Orthorhombic In2AlNP2 from first principles

This crystal was modelled from Ga2AlNP2 (Imm2; itself made from GaP by substitution) by replacing Ga by In.

VASP relaxed the cell in PBEsol, with PBE PAW potentials (N, Al, P, In_d), a 520 eV cutoff, Gaussian smearing of 0.1 eV. A copy was also relaxed with the machine-learned potential SevenNet-l3i5 and r2SCAN (GPAW).

Computing times, on virtual CPUs of a shared server
Method | k-points | One run
PBEsol (VASP) | 7×7×7 | not given
r2SCAN (GPAW) | 7×7×7 | 7.8 min on 8 CPUs
SevenNet-l3i5 | n/a | under 1 s on 1 CPU
One run is the wall time to compute the 6-atom cell from scratch, at fixed geometry with those k-points, plus any analysis of its bands, orbitals and charges, which differs between methods.

The formation energy's elemental references include orthorhombic P.

The crystal is orthorhombic (Imm2). Its primitive cell in extended XYZ format, in Å:
6
Lattice="0 -3.9346 0 -3.7533 0 0 1.8766 -1.9673 -7.9463" pbc="T T T"
N 0 -1.967 -1.552
Al -1.877 -1.967 -2.307
P -1.877 -3.935 -3.592
P 0 -1.967 -6.752
In 0 -3.935 -0.44
In 0 -3.935 -5.222

Method | Band gap (eV) | Formation energy (eV/atom) | Volume per atom (Å³) | Bulk modulus (GPa)
PBEsol | 0.04 | −0.246 | 19.56 | 91
SevenNet-l3i5 | n/a | −0.243 | 19.99 | 82
r2SCAN | 0.35 | n/a | 19.76 | n/a

The PBEsol gap is so narrow that the bands may be crossed or inverted. The hybrid HSE06@PBE in the program GPAW has no result, as it needs a gap in the underlying bands, and they have none.

At 0 K, PBEsol finds no imaginary vibration at the zone centre.